Relaxed structures: RbPbBr2I

In RbPbBr2I, every Pb atom was replaced by Ge, Sr or Sn. Each began in the structure of RbPbBr2I, and the atoms and the lattice relaxed within its symmetry.

RbPbBr2I (P4/mmm), unstable to distortion according to a learned potential, relaxed in PBE (Quantum ESPRESSO):
{"group": "P4/mmm", "cell": {"a": 5.962, "c": 6.434}, "sites": [["Br", "2e", 0, 0.5, 0.5], ["I", "1c", 0.5, 0.5, 0], ["Pb", "1d", 0.5, 0.5, 0.5], ["Rb", "1a", 0, 0, 0]]}
